RbY2CuS4 (Cmcm)

This crystal was built from KY2CuS4 (Cmcm) by replacing K by Rb.

The DFT code relaxed the cell in PBEsol, with the DFT code's soft PAW datasets, plane waves to 420 eV, Gaussian smearing of 0.02 eV. That geometry also served for the hybrid r2SCANh. A copy was also relaxed with the machine-learned potential PET-MAD-S 1.6.

Computing times, on virtual CPUs of a shared Intel Xeon (Granite Rapids) server
Method | k-points | One run
PBEsol | 7×7×2 | 2.8 min on 1 CPU
r2SCAN+rVV10 | 7×7×2 | 86 s on 2 CPUs
r2SCANh | 4×4×1 | 7.7 min on 2 CPUs
PET-MAD-S 1.6 | n/a | under 1 s on 1 CPU
One run is the wall time to compute the 16-atom cell from scratch, at fixed geometry with those k-points, plus any analysis of its bands, orbitals and charges, which differs between methods.

The formation energy's elemental references include the S8 molecule.

Band gap (eV): PBEsol gives 0.89, r2SCANh gives 1.80
Formation energy (eV/atom): PBEsol gives −1.726, PET-MAD-S 1.6 gives −1.963
Volume per atom (Å³): PBEsol gives 22.54, PET-MAD-S 1.6 gives 23.48
Bulk modulus (GPa): PBEsol gives 59, PET-MAD-S 1.6 gives 57
Harmonic-mean electron mass (m_e): PBEsol gives 0.703
Harmonic-mean hole mass (m_e): PBEsol gives 0.64

In PBEsol the gap is indirect; the valence edge is mainly S p and Cu d; the conduction edge is mainly Y d.

At 0 K, PBEsol finds no imaginary vibration at the zone centre.

The crystal is orthorhombic (Cmcm). Its primitive cell in extended XYZ format, in Å:
16
Lattice="1.9608 -6.7818 0 1.9608 6.7818 0 0 0 13.5612" pbc="T T T"
S 0 0 6.781
S 0 0 0
S 1.961 -3.245 1.492
S 1.961 3.245 12.07
S 1.961 -1.005 10.171
S 1.961 -3.245 5.289
S 1.961 1.005 3.39
S 1.961 3.245 8.272
Rb 1.961 5.327 3.39
Rb 1.961 -5.327 10.171
Cu 1.961 4.546 10.171
Cu 1.961 -4.546 3.39
Y 1.961 -1.822 12.724
Y 1.961 1.822 5.943
Y 1.961 -1.822 7.618
Y 1.961 1.822 0.838

Rb has 6 S at 3.15 to 3.26 Å.